La2NiSnO6 (P21/c)

The starting structure is that of LaMnO3 (Pnma), with Mn replaced by equal parts of Ni and Sn in one ordered arrangement.

How was it computed?
The geometry is from PBE (420 eV cutoff) under symmetry constraints. Values from the machine-learned potential CHGNet 0.3.0 follow a separate relaxation.

Computing times, on virtual CPUs of a shared Intel Xeon (Granite Rapids) server
Method | k-points | One run
PBE | 4×4×3 | 53 s on 8 CPUs
CHGNet 0.3.0 | n/a | under 1 s on 1 CPU
One run is the wall time to compute the 20-atom cell from scratch, at fixed geometry with those k-points, plus any analysis of its bands, orbitals and charges, which differs between methods.

Bulk La2NiSnO6 was computed with parallel spins. At its relaxed geometry under PBE, one antiparallel start ends within 15 meV per magnetic atom, so the true order is left open.

Where are the atoms?
{"space_group": "P21/c (No. 14)", "abc_angstrom": [5.655, 5.821, 9.808], "angles": [90, 124.69, 90], "sites": [["O", "4e", 0.6509, 0.4681, 0.2495], ["O", "4e", 0.2468, 0.2943, 0.447], ["O", "4e", 0.8479, 0.2985, 0.0512], ["Ni", "2a", 0, 0, 0], ["Sn", "2d", 0.5, 0, 0.5], ["La", "4e", 0.2351, 0.5521, 0.2492]]}

What does the calculation predict?
Property | Method and value
Band gap (eV) | PBE gives 1.17
Formation energy (eV/atom) | PBE gives −2.343
Spin moment per atom (μB) | PBE gives 0.20
Volume per atom (Å³) | PBE gives 13.27, CHGNet 0.3.0 gives 13.30
Bulk modulus (GPa) | PBE gives 140, CHGNet 0.3.0 gives 115
Shear modulus (GPa) | PBE gives 56, CHGNet 0.3.0 gives 43

In PBE the valence edge is mainly O p and Ni d; the conduction edge is mainly Ni d.

What is known of its stability?
At 0 K, PBE finds no imaginary vibration at the zone centre.